Relaxed structures: ScBN2

A uniaxial stress strained ScBN2 along [100]. Positive strain is tensile. Indices refer to the conventional cell of the ordered crystal (C2/m). The atoms and the rest of the lattice relaxed, so that the only stress is the imposed one.

ScBN2 (C2/m), -2% uniaxial strain along [100], relaxed in r2SCAN (VASP):
{"group": "C2/m", "cell": {"a": 10.926, "b": 2.708, "c": 5.548, "beta": 115.48}, "sites": [["B", "4i", 0.1311, 0, 0.2133], ["N", "4i", 0.0384, 0, 0.3268], ["N", "4i", 0.1912, 0.5, 0.1714], ["Sc", "4i", 0.1224, 0.5, 0.7065]]}

ScBN2 (C2/m), -2% uniaxial strain along [100], relaxed in PBEsol (VASP):
{"group": "C2/m", "cell": {"a": 10.925, "b": 2.698, "c": 5.418, "beta": 115.65}, "sites": [["B", "4i", 0.1285, 0, 0.2053], ["N", "4i", 0.0338, 0, 0.3185], ["N", "4i", 0.1914, 0.5, 0.1732], ["Sc", "4i", 0.1253, 0.5, 0.7003]]}

ScBN2 (C2/m), -1% uniaxial strain along [100], relaxed in r2SCAN (VASP):
{"group": "C2/m", "cell": {"a": 11.038, "b": 2.704, "c": 5.511, "beta": 115.59}, "sites": [["B", "4i", 0.1315, 0, 0.2145], ["N", "4i", 0.0384, 0, 0.3263], ["N", "4i", 0.1916, 0.5, 0.1735], ["Sc", "4i", 0.1224, 0.5, 0.7053]]}

ScBN2 (C2/m), -1% uniaxial strain along [100], relaxed in PBEsol (VASP):
{"group": "C2/m", "cell": {"a": 11.037, "b": 2.693, "c": 5.393, "beta": 115.84}, "sites": [["B", "4i", 0.129, 0, 0.2068], ["N", "4i", 0.0343, 0, 0.3187], ["N", "4i", 0.1915, 0.5, 0.1749], ["Sc", "4i", 0.1252, 0.5, 0.7]]}

ScBN2 (C2/m), +1% uniaxial strain along [100], relaxed in r2SCAN (VASP):
{"group": "C2/m", "cell": {"a": 11.261, "b": 2.698, "c": 5.453, "beta": 115.93}, "sites": [["B", "4i", 0.1321, 0, 0.2167], ["N", "4i", 0.0393, 0, 0.3272], ["N", "4i", 0.1916, 0.5, 0.1762], ["Sc", "4i", 0.1223, 0.5, 0.7034]]}

ScBN2 (C2/m), +1% uniaxial strain along [100], relaxed in PBEsol (VASP):
{"group": "C2/m", "cell": {"a": 11.26, "b": 2.682, "c": 5.359, "beta": 116.23}, "sites": [["B", "4i", 0.1301, 0, 0.21], ["N", "4i", 0.0359, 0, 0.3206], ["N", "4i", 0.1915, 0.5, 0.1773], ["Sc", "4i", 0.1247, 0.5, 0.6999]]}

ScBN2 (C2/m), +2% uniaxial strain along [100], relaxed in r2SCAN (VASP):
{"group": "C2/m", "cell": {"a": 11.372, "b": 2.695, "c": 5.43, "beta": 116.11}, "sites": [["B", "4i", 0.1324, 0, 0.2178], ["N", "4i", 0.04, 0, 0.3281], ["N", "4i", 0.1914, 0.5, 0.1772], ["Sc", "4i", 0.1222, 0.5, 0.7027]]}

ScBN2 (C2/m), +2% uniaxial strain along [100], relaxed in PBEsol (VASP):
{"group": "C2/m", "cell": {"a": 11.371, "b": 2.677, "c": 5.346, "beta": 116.43}, "sites": [["B", "4i", 0.1305, 0, 0.2115], ["N", "4i", 0.0367, 0, 0.3216], ["N", "4i", 0.1913, 0.5, 0.1782], ["Sc", "4i", 0.1245, 0.5, 0.7001]]}

ScBN2 (C2/m), +2% uniaxial strain along [100], other dimensions held, relaxed in r2SCAN (VASP):
{"group": "C2/m", "cell": {"a": 11.372, "b": 2.701, "c": 5.5, "beta": 116.19}, "sites": [["B", "4i", 0.1328, 0, 0.2197], ["N", "4i", 0.0413, 0, 0.3315], ["N", "4i", 0.1909, 0.5, 0.1762], ["Sc", "4i", 0.1217, 0.5, 0.7043]]}

ScBN2 (C2/m), +2% uniaxial strain along [100], other dimensions held, relaxed in PBEsol (VASP):
{"group": "C2/m", "cell": {"a": 11.371, "b": 2.688, "c": 5.394, "beta": 116.48}, "sites": [["B", "4i", 0.131, 0, 0.2135], ["N", "4i", 0.0379, 0, 0.3245], ["N", "4i", 0.191, 0.5, 0.1776], ["Sc", "4i", 0.1241, 0.5, 0.7014]]}
